Computed properties of SrYAl4 (I-4m2)

This crystal was derived from SrYGa4 (I-4m2) by replacing Ga by Al.

We optimised the atoms and lattice with plane-wave r2SCAN in our DFT code, keeping the symmetry. For comparison we relaxed it with the hybrid HSE06 (our DFT code), PBEsol (our DFT code) and the machine-learned potential SevenNet-0.

Computing times, on virtual CPUs of a shared AMD EPYC server
Method | k-points | One run
r2SCAN (our DFT code) | 9×9×9 | 54 s on 1 CPU
PBEsol (our DFT code) | 9×9×9 | 34 s on 1 CPU
r2SCAN+SOC (our DFT code) | 9×9×9 | 90 s on 1 CPU
OFR2 (VASP) | 9×9×9 | not given
HSE06 (our DFT code) | 7×7×7 | 55 s on 4 CPUs
SevenNet-0 | n/a | under 1 s on 1 CPU
One run is the wall time to compute the 6-atom cell from scratch, at fixed geometry with those k-points, plus any analysis of its bands, orbitals and charges, which differs between methods.

HSE06 tends to make a metal's bands too wide and its moments too large, so a GGA is often nearer to measurement. The density of states is a broadened average over interpolated bands, and can be 20% or more from the value at the Fermi level itself.

The crystal is tetragonal (I-4m2). Its primitive cell in POSCAR format:
SrYAl4
1.0
0 -4.3699 0
-4.3699 0 0
2.185 -2.185 -7.8111
Al Sr Y
4 1 1
Direct
0.4142 0.5858 0.1716
0.5858 0.4142 0.8284
0.6698 0.8302 0.6604
0.8302 0.6698 0.3396
0 0 0
0.25 0.25 0.5

At 0 K, r2SCAN finds no imaginary vibration at the zone centre, though HSE06 finds almost no stiffness against one strain.

Formation energy (eV/atom): r2SCAN gives −0.325, HSE06 gives −0.319, PBEsol gives −0.263, SevenNet-0 gives −0.311
Volume per atom (Å³): r2SCAN gives 24.86, HSE06 gives 24.77, PBEsol gives 24.10, SevenNet-0 gives 24.75
Bulk modulus (GPa): PBEsol gives 58, SevenNet-0 gives 51
Density of states at E_F (states/eV per atom): r2SCAN gives 0.62, HSE06 gives 0.54, PBEsol gives 0.65
Shear modulus (GPa): PBEsol gives 32, SevenNet-0 gives 18
Debye temperature from elasticity (K): PBEsol gives 360, SevenNet-0 gives 270
Highest phonon at Γ (cm⁻¹): r2SCAN gives 395, HSE06 gives 395, PBEsol gives 400, SevenNet-0 gives 362

It has no band gap in r2SCAN, and the states at the Fermi level are mainly Al p and Y d. It has none in HSE06 either.